Relaxed structures: Ni2Ge

In Ni2Ge at 10 GPa, every Ge atom was replaced by Si, In or Sn. Each began in the structure of Ni2Ge, and the atoms and the lattice relaxed at 10 GPa within its symmetry.

Ni2Ge (P63/mmc), at 10 GPa, relaxed in vdW-DF-cx (SIESTA):
{"group": "P6_3/mmc", "cell": {"a": 3.947, "c": 4.95}, "sites": [["Ge", "2c", "1/3", "2/3", 0.25], ["Ni", "2a", 0, 0, 0], ["Ni", "2d", "1/3", "2/3", 0.75]]}

Ni2Si (P63/mmc), at 10 GPa, relaxed in r2SCAN (VASP):
{"group": "P6_3/mmc", "cell": {"a": 3.826, "c": 4.844}, "sites": [["Ni", "2a", 0, 0, 0], ["Ni", "2d", "1/3", "2/3", 0.75], ["Si", "2c", "1/3", "2/3", 0.25]]}

Ni2Si (P63/mmc), at 10 GPa, relaxed in vdW-DF-cx (SIESTA):
{"group": "P6_3/mmc", "cell": {"a": 3.844, "c": 4.849}, "sites": [["Ni", "2a", 0, 0, 0], ["Ni", "2d", "1/3", "2/3", 0.75], ["Si", "2c", "1/3", "2/3", 0.25]]}

Ni2In (P63/mmc), at 10 GPa, relaxed in r2SCAN (VASP):
{"group": "P6_3/mmc", "cell": {"a": 4.195, "c": 5.082}, "sites": [["In", "2c", "1/3", "2/3", 0.25], ["Ni", "2a", 0, 0, 0], ["Ni", "2d", "1/3", "2/3", 0.75]]}

Ni2In (P63/mmc), at 10 GPa, relaxed in PBEsol (VASP):
{"group": "P6_3/mmc", "cell": {"a": 4.177, "c": 5.058}, "sites": [["In", "2c", "1/3", "2/3", 0.25], ["Ni", "2a", 0, 0, 0], ["Ni", "2d", "1/3", "2/3", 0.75]]}

Ni2In (P63/mmc), at 10 GPa, relaxed in vdW-DF-cx (SIESTA):
{"group": "P6_3/mmc", "cell": {"a": 4.199, "c": 5.085}, "sites": [["In", "2c", "1/3", "2/3", 0.25], ["Ni", "2a", 0, 0, 0], ["Ni", "2d", "1/3", "2/3", 0.75]]}

Ni2Sn (P63/mmc), at 10 GPa, relaxed in r2SCAN (VASP):
{"group": "P6_3/mmc", "cell": {"a": 4.181, "c": 5.123}, "sites": [["Ni", "2a", 0, 0, 0], ["Ni", "2d", "1/3", "2/3", 0.75], ["Sn", "2c", "1/3", "2/3", 0.25]]}

Ni2Sn (P63/mmc), at 10 GPa, relaxed in vdW-DF-cx (SIESTA):
{"group": "P6_3/mmc", "cell": {"a": 4.187, "c": 5.13}, "sites": [["Ni", "2a", 0, 0, 0], ["Ni", "2d", "1/3", "2/3", 0.75], ["Sn", "2c", "1/3", "2/3", 0.25]]}
